Relaxed structures: MgCd3S3Se

In MgCd3S3Se, one S atom in 12 (site 3 of 3) was replaced by P or I. All runs used one cell of 32 atoms, in which the atoms and the lattice relaxed.

MgCd3S3Se (Pm), relaxed in r2SCAN:
{"group": "Pm", "cell": {"a": 6.772, "b": 4.17, "c": 7.226, "beta": 90.0}, "sites": [["Cd", "1a", 0.0159, 0, 0.8353], ["Cd", "1a", 0.4919, 0, 0.1791], ["Cd", "1b", 0.4943, 0.5, 0.6544], ["Mg", "1b", 0.9982, 0.5, 0.3315], ["S", "1a", 0.1148, 0, 0.1786], ["S", "1b", 0.1188, 0.5, 0.6543], ["S", "1b", 0.6343, 0.5, 0.3302], ["Se", "1a", 0.6238, 0, 0.8366]]}

MgCd3S3Se (Pm), relaxed in PBEsol:
{"group": "Pm", "cell": {"a": 6.726, "b": 4.143, "c": 7.167, "beta": 90.02}, "sites": [["Cd", "1a", 0.0161, 0, 0.8351], ["Cd", "1a", 0.4916, 0, 0.1787], ["Cd", "1b", 0.4941, 0.5, 0.6548], ["Mg", "1b", 0.9981, 0.5, 0.3315], ["S", "1a", 0.1158, 0, 0.1771], ["S", "1b", 0.1196, 0.5, 0.6564], ["S", "1b", 0.632, 0.5, 0.33], ["Se", "1a", 0.6247, 0, 0.8364]]}

MgCd3S3Se (Pm), relaxed in r2SCAN+rVV10:
{"group": "Pm", "cell": {"a": 6.745, "b": 4.151, "c": 7.194, "beta": 90.01}, "sites": [["Cd", "1a", 0.5085, 0, 0.1792], ["Cd", "1a", 0.9838, 0, 0.8354], ["Cd", "1b", 0.5058, 0.5, 0.6544], ["Mg", "1b", 0.0018, 0.5, 0.3314], ["S", "1a", 0.8854, 0, 0.1786], ["S", "1b", 0.3655, 0.5, 0.33], ["S", "1b", 0.8813, 0.5, 0.6542], ["Se", "1a", 0.376, 0, 0.8368]]}

MgCd3S3Se (Pm), relaxed in HSE06:
{"group": "Pm", "cell": {"a": 6.778, "b": 4.176, "c": 7.235, "beta": 90.01}, "sites": [["Cd", "1a", 0.0154, 0, 0.835], ["Cd", "1a", 0.4923, 0, 0.1788], ["Cd", "1b", 0.4945, 0.5, 0.6546], ["Mg", "1b", 0.9983, 0.5, 0.3318], ["S", "1a", 0.115, 0, 0.1783], ["S", "1b", 0.1191, 0.5, 0.6547], ["S", "1b", 0.6339, 0.5, 0.3304], ["Se", "1a", 0.6236, 0, 0.8364]]}

P substituting for S (site 3 of 3) in MgCd3S3Se (Pm), 1 in 12, relaxed in r2SCAN:
32
Lattice="-6.8159 0 7.2861 6.7997 0 7.271 -6.8078 8.2463 0.0076" pbc="T T T"
Cd 0.101 0.088 1.151
Se -2.571 4.149 1.165
Cd -3.403 2.062 2.53
S -5.997 6.239 2.518
Cd -3.461 6.212 2.528
S -2.539 2.062 4.903
Mg -0.067 2.062 4.936
S -9.303 6.183 4.871
Mg -6.833 6.214 4.854
S -2.496 6.186 4.863
Cd 3.339 0.031 5.949
S -6.031 4.148 5.959
Cd -3.484 4.144 6.013
S 0.787 4.13 6.021
Cd -10.291 8.226 6.02
S -6.021 8.239 6.029
Cd -6.715 4.035 8.437
Se -2.58 8.221 8.443
Se -2.525 0.017 8.472
Se -2.525 4.106 8.472
Cd 0.133 4.139 8.494
Cd -6.675 8.231 8.501
Cd -3.572 2.062 9.806
S 0.846 2.062 9.799
S -6.005 6.131 9.796
Cd -3.469 6.157 9.807
P -6.045 2.062 9.856
S -2.455 2.062 12.118
Mg 0.005 2.062 12.124
Mg -6.841 6.155 12.133
Cd -3.476 4.093 13.235
S -6.039 8.221 13.237

P substituting for S (site 3 of 3) in MgCd3S3Se (Pm), 1 in 12, relaxed in PBEsol:
32
Lattice="-6.7638 0 7.2121 6.7631 0 7.2114 -6.7635 8.1934 0.0004" pbc="T T T"
Cd 0.106 0.084 1.146
Se -2.544 4.125 1.152
Cd -3.379 2.048 2.495
S -5.951 6.195 2.471
Cd -3.44 6.172 2.498
S -9.254 6.142 4.818
S -2.491 6.149 4.817
Mg -6.785 6.176 4.8
S -2.533 2.048 4.853
Mg -0.063 2.048 4.889
Cd 3.32 0.031 5.904
S -5.977 4.125 5.909
Cd -3.457 4.117 5.956
S 0.795 4.102 5.975
Cd -10.22 8.173 5.956
S -5.969 8.188 5.975
Se -2.496 0.02 8.394
Cd -6.658 4.013 8.358
Se -2.496 4.076 8.394
Cd 0.139 4.111 8.418
Cd -6.624 8.179 8.418
Se -2.544 8.165 8.364
P -5.992 2.048 9.743
Cd -3.538 2.048 9.718
S 0.857 2.048 9.695
S -5.951 6.095 9.683
Cd -3.44 6.118 9.71
S -2.437 2.048 12.007
Mg 0.023 2.048 12.019
Mg -6.786 6.115 12.012
Cd -3.444 4.066 13.116
S -5.978 8.165 13.12

P substituting for S (site 3 of 3) in MgCd3S3Se (Pm), 1 in 12, relaxed in r2SCAN+rVV10:
32
Lattice="-6.7912 0 7.2576 6.7735 0 7.241 -6.7824 8.1983 0.0083" pbc="T T T"
Cd 0.097 0.09 1.139
Se -2.563 4.128 1.155
Cd -3.382 2.05 2.521
S -5.976 6.21 2.509
Cd -3.45 6.179 2.52
Mg -6.81 6.181 4.833
S -2.486 6.15 4.844
S -2.533 2.05 4.888
Mg -0.073 2.05 4.922
S -9.268 6.147 4.852
Cd 3.323 0.034 5.921
S -6.009 4.127 5.935
Cd -3.475 4.122 5.995
S 0.783 4.106 6
Cd -10.257 8.175 6.003
S -5.999 8.192 6.009
Se -2.51 0.02 8.439
Cd -6.695 4.009 8.397
Se -2.51 4.079 8.439
Se -2.572 8.169 8.405
Cd 0.138 4.116 8.462
Cd -6.644 8.181 8.47
P -6.03 2.05 9.823
Cd -3.566 2.05 9.766
S 0.849 2.05 9.762
S -5.985 6.087 9.758
Cd -3.459 6.118 9.769
S -2.441 2.05 12.064
Mg 0.008 2.05 12.074
Mg -6.819 6.116 12.083
Cd -3.468 4.065 13.178
S -6.018 8.171 13.184

I substituting for S (site 3 of 3) in MgCd3S3Se (Pm), 1 in 12, relaxed in r2SCAN:
32
Lattice="-6.8654 0 7.3354 6.8525 0 7.3234 -6.8589 8.4273 0.006" pbc="T T T"
Cd -6.934 8.083 0.993
Se -2.669 4.215 1.201
Cd -3.482 2.107 2.577
S -6.034 6.315 2.556
Cd -3.474 6.333 2.564
S -9.372 6.313 4.92
Mg -6.902 6.347 4.876
S -2.513 6.328 4.914
S -2.556 2.107 4.954
Mg -0.131 2.107 5.226
Cd -3.497 4.24 6.02
S -6.07 4.251 5.96
Cd -10.356 8.401 6.026
Cd -3.506 8.418 6.005
S 0.777 4.236 6.055
S -6.082 8.405 6.061
Cd -6.941 4.558 8.323
Se -2.541 4.277 8.498
Se -9.4 8.364 8.504
Se -2.675 8.426 8.531
Cd 0.142 4.216 8.571
Cd -6.717 8.425 8.577
I -6.006 2.107 9.84
Cd -2.959 2.107 9.853
S 0.792 2.107 9.89
S -6.04 6.326 9.886
Cd -3.481 6.308 9.893
Mg -6.909 6.294 12.205
S -2.478 2.107 12.308
Mg -0.004 2.107 12.25
Cd -3.512 4.223 13.334
S -6.076 8.39 13.29

I substituting for S (site 3 of 3) in MgCd3S3Se (Pm), 1 in 12, relaxed in PBEsol:
32
Lattice="-6.815 0 7.2637 6.8077 0 7.2569 -6.8114 8.3739 0.0034" pbc="T T T"
Cd -6.874 8.045 0.991
Se -2.639 4.191 1.189
Cd -3.45 2.093 2.54
S -5.982 6.271 2.514
Cd -3.447 6.294 2.534
Mg -6.856 6.306 4.828
S -2.557 2.093 4.904
S -9.324 6.275 4.873
S -2.512 6.286 4.87
Mg -0.136 2.093 5.194
S -6.019 4.221 5.91
Cd -3.48 8.364 5.948
Cd -3.475 4.211 5.965
S 0.785 4.214 6.007
S -6.027 8.347 6.011
Cd -10.287 8.35 5.968
Cd -6.877 4.516 8.251
Se -2.514 4.248 8.418
Se -9.326 8.313 8.421
Se -2.643 8.37 8.449
Cd 0.144 4.188 8.49
Cd -6.668 8.373 8.493
I -5.961 2.093 9.739
Cd -2.964 2.093 9.758
S 0.806 2.093 9.775
S -5.986 6.29 9.775
Cd -3.451 6.267 9.794
Mg -0.002 2.093 12.128
Mg -6.86 6.255 12.088
S -2.475 2.093 12.193
Cd -3.483 4.197 13.209
S -6.023 8.339 13.17

I substituting for S (site 3 of 3) in MgCd3S3Se (Pm), 1 in 12, relaxed in r2SCAN+rVV10:
32
Lattice="-6.8369 0 7.3007 6.8221 0 7.2869 -6.8295 8.3851 0.0069" pbc="T T T"
Cd -6.906 8.047 0.99
Se -2.661 4.191 1.197
S -6.007 6.287 2.547
Cd -3.476 2.096 2.568
Cd -3.46 6.302 2.554
S -2.543 2.096 4.929
S -9.33 6.281 4.901
Mg -6.873 6.314 4.854
S -2.5 6.297 4.894
Mg -0.127 2.096 5.196
S -6.044 4.227 5.931
Cd -3.486 4.217 5.99
S 0.773 4.218 6.024
Cd -10.316 8.36 5.997
S -6.056 8.36 6.031
Cd -3.495 8.375 5.976
Cd -6.913 4.531 8.284
Se 4.161 0.001 8.484
Cd 0.145 4.198 8.527
Se -2.528 4.259 8.453
Se -9.358 8.319 8.46
Cd -6.685 8.38 8.534
I -5.973 2.096 9.788
Cd -2.943 2.096 9.805
S 0.78 2.096 9.842
S -6.015 6.291 9.841
Cd -3.467 6.276 9.848
Mg -6.88 6.264 12.148
Mg -0.008 2.096 12.193
S -2.472 2.096 12.254
S -6.052 8.351 13.225
Cd -3.502 4.203 13.27

I substituting for S (site 3 of 3) in MgCd3S3Se (Pm), 1 in 12, relaxed in HSE06:
32
Lattice="-6.8869 0 7.3366 6.8795 0 7.3296 -6.8832 8.4313 0.0035" pbc="T T T"
Cd -6.961 8.086 0.984
Se -2.67 4.218 1.204
S -6.053 6.32 2.547
Cd -3.494 2.108 2.578
Cd -3.491 6.332 2.567
S -9.403 6.314 4.919
Mg -6.925 6.349 4.872
S -2.519 6.333 4.916
S -2.557 2.108 4.956
Mg -0.13 2.108 5.239
Cd -3.505 4.242 6.023
S -6.081 4.252 5.96
Cd -10.388 8.405 6.027
Cd -3.513 8.424 6.014
S 0.788 4.238 6.062
S -6.095 8.409 6.065
Cd -6.965 4.561 8.317
Se -2.547 4.277 8.507
Se -9.43 8.37 8.51
Se -2.674 8.429 8.537
Cd 0.135 4.219 8.577
Cd -6.748 8.428 8.58
I -6.029 2.108 9.853
Cd -2.989 2.108 9.855
S 0.804 2.108 9.885
S -6.057 6.327 9.88
Cd -3.494 6.315 9.9
Mg -0.001 2.108 12.248
Mg -6.929 6.298 12.205
S -2.483 2.108 12.304
Cd -3.517 4.223 13.347
S -6.085 8.395 13.293
